Relaxed structures: Sc2GaAlO6

In Sc2GaAlO6, one Sc atom in 8 (site 2 of 2) was replaced by Zr, Ce or Er. All runs used one cell of 40 atoms, in which the atoms and the lattice relaxed.

Zr substituting for Sc (site 2 of 2) in Sc2GaAlO6 (R3), 1 in 8, spin-polarized, relaxed in PBEsol (VASP):
{"group": "R3", "cell": {"a": 10.228, "c": 13.81}, "sites": [["Al", "3a", 0, 0, 0.1523], ["Al", "9b", 0.0002, 0.4999, 0.1515], ["Ga", "3a", 0, 0, 0.8568], ["Ga", "9b", 0.0028, 0.5024, 0.8504], ["O", "9b", 0.0045, 0.1497, 0.2445], ["O", "9b", 0.0058, 0.6498, 0.2445], ["O", "9b", 0.0139, 0.1877, 0.5776], ["O", "9b", 0.0203, 0.3487, 0.0858], ["O", "9b", 0.0216, 0.8495, 0.086], ["O", "9b", 0.1518, 0.6718, 0.086], ["O", "9b", 0.1614, 0.1465, 0.7533], ["O", "9b", 0.1711, 0.4834, 0.5782], ["Sc", "3a", 0, 0, 0.3617], ["Sc", "9b", 0.1666, 0.8319, 0.9754], ["Sc", "9b", 0.1676, 0.3365, 0.6952], ["Zr", "3a", 0, 0, 0.6443]]}

Ce substituting for Sc (site 2 of 2) in Sc2GaAlO6 (R3), 1 in 8, spin-polarized, relaxed in PBEsol (VASP):
{"group": "R3", "cell": {"a": 10.307, "c": 13.781}, "sites": [["Al", "3a", 0, 0, 0.1526], ["Al", "9b", 0.1664, 0.3379, 0.4849], ["Ce", "3a", 0, 0, 0.6186], ["Ga", "3a", 0, 0, 0.8484], ["Ga", "9b", 0.007, 0.5042, 0.8513], ["O", "9b", 0.0011, 0.1463, 0.2445], ["O", "9b", 0.0071, 0.6519, 0.2482], ["O", "9b", 0.0161, 0.2139, 0.5782], ["O", "9b", 0.0192, 0.3456, 0.0834], ["O", "9b", 0.0231, 0.8503, 0.0868], ["O", "9b", 0.157, 0.6725, 0.0927], ["O", "9b", 0.1637, 0.1519, 0.7539], ["O", "9b", 0.1758, 0.4902, 0.578], ["Sc", "3a", 0, 0, 0.3611], ["Sc", "9b", 0.0015, 0.4978, 0.6411], ["Sc", "9b", 0.1681, 0.8298, 0.6967]]}
